Relaxed structures: NaO4I

Films of NaO4I with (001) faces were cut to different thicknesses. Each has the bulk's composition, and bare surfaces. The in-plane lattice was held at the bulk's, and all atoms relaxed.

NaO4I (I41/a), relaxed in r2SCAN:
{"group": "I4_1/a", "origin": 2, "cell": {"a": 5.318, "c": 11.83}, "sites": [["I", "4b", 0, 0.25, 0.625], ["Na", "4a", 0, 0.25, 0.125], ["O", "16f", 0.1521, 0.4863, 0.7066]]}

The (001) surface of NaO4I (I41/a), 5.7 Å film, relaxed in r2SCAN:
12
Lattice="5.3188 0 0 0 5.3188 0 0 0 17.7662" pbc="T T F"
O 3.54 1.188 6.408
O 1.779 4.131 6.408
I 2.659 0 7.377
Na 0 2.659 7.577
O 1.419 0.872 8.328
O 3.9 4.447 8.328
O 3.9 1.788 9.438
O 1.419 3.531 9.438
Na 0 0 10.189
I 2.659 2.659 10.389
O 1.779 1.472 11.359
O 3.54 3.847 11.359

The (001) surface of NaO4I (I41/a), 5.7 Å film, relaxed in LDA:
12
Lattice="5.2028 0 0 0 5.2028 0 0 0 17.7662" pbc="T T F"
O 3.507 1.145 6.5
O 1.696 4.058 6.5
I 2.601 0 7.496
Na 0 2.601 7.54
O 1.367 0.933 8.411
O 3.835 4.269 8.411
O 3.835 1.668 9.355
O 1.367 3.535 9.355
Na 0 0 10.226
I 2.601 2.601 10.27
O 1.696 1.456 11.266
O 3.507 3.747 11.266

The (001) surface of NaO4I (I41/a), 8.5 Å film, relaxed in r2SCAN:
18
Lattice="5.3188 0 0 0 5.3188 0 0 0 20.6056" pbc="T T F"
O 3.539 1.189 6.337
O 1.78 4.13 6.337
I 2.659 0 7.308
Na 0 2.659 7.501
O 1.425 0.862 8.274
O 3.894 4.456 8.274
O 3.919 1.832 9.357
O 1.4 3.487 9.357
Na 0 0 10.303
I 2.659 2.659 10.303
O 1.832 1.4 11.249
O 3.487 3.919 11.249
O 4.456 1.425 12.332
O 0.862 3.894 12.332
Na 2.659 0 13.105
I 0 2.659 13.297
O 1.189 1.78 14.269
O 4.13 3.539 14.269

The (001) surface of NaO4I (I41/a), 8.5 Å film, relaxed in LDA:
18
Lattice="5.2028 0 0 0 5.2028 0 0 0 20.6056" pbc="T T F"
O 3.489 1.165 6.489
O 1.714 4.037 6.489
I 2.601 0 7.479
Na 0 2.601 7.55
O 1.36 0.897 8.414
O 3.843 4.306 8.414
O 3.831 1.724 9.353
O 1.372 3.479 9.353
Na 0 0 10.303
I 2.601 2.601 10.303
O 1.724 1.372 11.253
O 3.479 3.831 11.253
O 4.306 1.36 12.192
O 0.897 3.843 12.192
Na 2.601 0 13.056
I 0 2.601 13.127
O 1.165 1.714 14.117
O 4.037 3.489 14.117

The (001) surface of NaO4I (I41/a), 11.4 Å film, relaxed in r2SCAN:
24
Lattice="5.3188 0 0 0 5.3188 0 0 0 23.445" pbc="T T F"
O 3.539 1.187 6.277
O 1.78 4.131 6.277
I 2.659 0 7.249
Na 0 2.659 7.44
O 1.426 0.863 8.216
O 3.893 4.456 8.216
O 3.923 1.835 9.29
O 1.396 3.484 9.29
Na 0 0 10.244
I 2.659 2.659 10.235
O 1.847 1.404 11.198
O 3.471 3.914 11.198
O 4.507 1.404 12.247
O 0.812 3.914 12.247
Na 2.659 0 13.201
I 0 2.659 13.21
O 1.263 1.835 14.155
O 4.056 3.484 14.155
O 4.085 0.863 15.229
O 1.234 4.456 15.229
Na 2.659 2.659 16.005
I 0 0 16.196
O 0.88 1.187 17.168
O 4.439 4.131 17.168

The (001) surface of NaO4I (I41/a), 11.4 Å film, relaxed in LDA:
24
Lattice="5.2028 0 0 0 5.2028 0 0 0 23.445" pbc="T T F"
O 3.492 1.162 6.487
O 1.711 4.041 6.487
I 2.601 0 7.478
Na 0 2.601 7.547
O 1.364 0.9 8.416
O 3.839 4.303 8.416
O 3.841 1.729 9.346
O 1.362 3.474 9.346
Na 0 0 10.311
I 2.601 2.601 10.289
O 1.753 1.368 11.255
O 3.45 3.835 11.255
O 4.354 1.368 12.19
O 0.849 3.835 12.19
Na 2.601 0 13.134
I 0 2.601 13.156
O 1.239 1.729 14.099
O 3.964 3.474 14.099
O 3.965 0.9 15.029
O 1.237 4.303 15.029
Na 2.601 2.601 15.898
I 0 0 15.967
O 0.89 1.162 16.958
O 4.312 4.041 16.958
